Relaxed structures: WSSe

One point defect at a time was put into WSSe: S vacancy; W vacancy; Se-on-W antisite. The perfect cell has 24 atoms. Its lattice was held, and the atoms relaxed.

WSSe (Pnnm), relaxed in r2SCAN+D3(BJ) (VASP):
{"group": "Pnnm", "cell": {"a": 5.587, "b": 12.809, "c": 3.234}, "sites": [["S", "4g", 0.1782, 0.1317, 0], ["Se", "4g", 0.1799, 0.3838, 0], ["W", "4g", 0.1545, 0.7499, 0]]}

A neutral S vacancy in WSSe (Pnnm), 24-atom cell, relaxed in r2SCAN+D3(BJ) (VASP):
23
Lattice="-5.5869 0 -3.2337 5.5869 0 -3.2337 0 -12.8091 0" pbc="T T T"
Se -1.755 -11.314 -4.851
W 1.967 -9.602 -4.851
S -1.761 -8.084 -4.851
W -1.965 -3.211 -4.851
Se 1.749 -1.464 -4.851
W 0.856 -3.205 -3.286
S 4.566 -1.717 -3.267
S -4.555 -11.113 -3.235
S 1.032 -11.113 -3.233
W -0.827 -9.598 -3.235
W 4.76 -9.598 -3.233
Se -4.545 -7.883 -3.23
Se 1.042 -7.883 -3.237
Se -1.047 -4.918 -3.239
Se 4.54 -4.918 -3.228
W -4.731 -3.205 -3.181
S -1.021 -1.717 -3.2
Se -1.752 -11.314 -1.617
W 1.966 -9.597 -1.617
S -1.76 -8.087 -1.617
S 1.765 -4.709 -1.617
W -2.038 -3.211 -1.617
Se 1.718 -1.516 -1.617

A neutral S vacancy in WSSe (Pnnm), 24-atom cell, relaxed in rev-vdW-DF2 (VASP):
23
Lattice="-5.5895 0 -3.236 5.5895 0 -3.236 0 -12.8217 0" pbc="T T T"
Se -1.753 -11.346 -4.854
W 1.97 -9.613 -4.854
S -1.761 -8.078 -4.854
W -1.968 -3.214 -4.854
Se 1.747 -1.439 -4.854
W 0.856 -3.21 -3.293
S 4.566 -1.707 -3.271
S -4.555 -11.141 -3.237
S 1.034 -11.141 -3.235
W -0.825 -9.607 -3.237
W 4.765 -9.607 -3.235
Se -4.544 -7.872 -3.232
Se 1.046 -7.872 -3.24
Se -1.05 -4.941 -3.241
Se 4.54 -4.941 -3.231
W -4.733 -3.21 -3.179
S -1.023 -1.707 -3.201
Se -1.75 -11.346 -1.618
W 1.969 -9.609 -1.618
S -1.76 -8.081 -1.618
S 1.764 -4.727 -1.618
W -2.046 -3.215 -1.618
Se 1.715 -1.5 -1.618

A neutral W vacancy in WSSe (Pnnm), 24-atom cell, relaxed in r2SCAN+D3(BJ) (VASP):
23
Lattice="-5.5869 0 -3.2337 5.5869 0 -3.2337 0 -12.8091 0" pbc="T T T"
Se -1.718 -11.312 -4.853
W 1.998 -9.593 -4.851
S 1.591 -4.577 -4.922
W -2.009 -3.199 -4.949
S -1.728 -8.087 -4.848
Se 1.876 -1.397 -4.622
S -4.52 -11.11 -3.234
S 1.061 -11.098 -3.234
W -0.795 -9.595 -3.234
W 4.794 -9.594 -3.234
Se -4.515 -7.875 -3.234
Se 1.071 -7.87 -3.234
Se 4.162 -5.13 -3.234
Se -1.143 -4.887 -3.234
W 0.823 -3.271 -3.234
S 4.844 -1.986 -3.234
S -1.074 -1.76 -3.234
Se 1.876 -1.397 -1.846
Se -1.718 -11.312 -1.614
W 1.998 -9.593 -1.617
S -1.728 -8.087 -1.62
S 1.591 -4.577 -1.545
W -2.009 -3.199 -1.519

A neutral W vacancy in WSSe (Pnnm), 24-atom cell, relaxed in rev-vdW-DF2 (VASP):
23
Lattice="-5.5895 0 -3.236 5.5895 0 -3.236 0 -12.8217 0" pbc="T T T"
Se -1.717 -11.344 -4.857
W 2 -9.603 -4.854
S -1.728 -8.08 -4.851
S 1.593 -4.589 -4.934
W -2.004 -3.202 -4.941
Se 1.864 -1.386 -4.637
S -4.52 -11.136 -3.236
S 1.063 -11.124 -3.236
W -0.794 -9.604 -3.236
W 4.798 -9.603 -3.236
Se -4.514 -7.862 -3.236
Se 1.074 -7.857 -3.236
Se 4.167 -5.15 -3.236
Se -1.147 -4.918 -3.236
W 0.806 -3.27 -3.236
S 4.856 -1.98 -3.236
S -1.077 -1.739 -3.236
Se 1.864 -1.386 -1.835
Se -1.717 -11.344 -1.615
W 2 -9.603 -1.618
S -1.728 -8.08 -1.621
S 1.593 -4.589 -1.538
W -2.004 -3.202 -1.531

A neutral Se-on-W antisite in WSSe (Pnnm), 24-atom cell, relaxed in r2SCAN+D3(BJ) (VASP):
24
Lattice="-5.5869 0 -3.2337 5.5869 0 -3.2337 0 -12.8091 0" pbc="T T T"
Se -1.788 -11.331 -4.853
W 1.931 -9.614 -4.851
W -1.989 -3.214 -4.927
S -1.798 -8.1 -4.848
S 1.733 -4.742 -4.749
Se 1.769 -1.388 -4.724
S -4.593 -11.126 -3.234
S 0.996 -11.125 -3.234
W -0.866 -9.616 -3.234
W 4.721 -9.611 -3.234
Se -4.584 -7.898 -3.234
Se 1.003 -7.899 -3.234
Se 4.459 -4.978 -3.234
Se -1.075 -4.9 -3.234
W 0.792 -3.205 -3.234
Se -4.082 -3.091 -3.234
S 4.582 -1.771 -3.234
S -1.065 -1.71 -3.234
S 1.733 -4.742 -1.719
Se 1.769 -1.388 -1.743
Se -1.788 -11.331 -1.614
W 1.931 -9.614 -1.616
S -1.798 -8.1 -1.619
W -1.989 -3.214 -1.541

A neutral Se-on-W antisite in WSSe (Pnnm), 24-atom cell, relaxed in rev-vdW-DF2 (VASP):
24
Lattice="-5.5895 0 -3.236 5.5895 0 -3.236 0 -12.8217 0" pbc="T T T"
Se -1.79 -11.364 -4.857
W 1.93 -9.627 -4.855
S -1.801 -8.093 -4.852
W -1.987 -3.211 -4.929
S 1.747 -4.773 -4.741
Se 1.769 -1.363 -4.723
S -4.597 -11.154 -3.236
S 0.994 -11.153 -3.236
W -0.869 -9.627 -3.236
W 4.722 -9.621 -3.236
Se -4.587 -7.887 -3.236
Se 1.001 -7.889 -3.236
Se 4.482 -4.992 -3.236
Se -1.084 -4.924 -3.236
W 0.782 -3.21 -3.236
Se -4.1 -3.1 -3.236
S -1.073 -1.691 -3.236
S 4.592 -1.749 -3.236
S 1.747 -4.773 -1.731
Se 1.769 -1.363 -1.749
Se -1.79 -11.364 -1.614
W 1.93 -9.627 -1.617
S -1.801 -8.093 -1.62
W -1.987 -3.211 -1.543
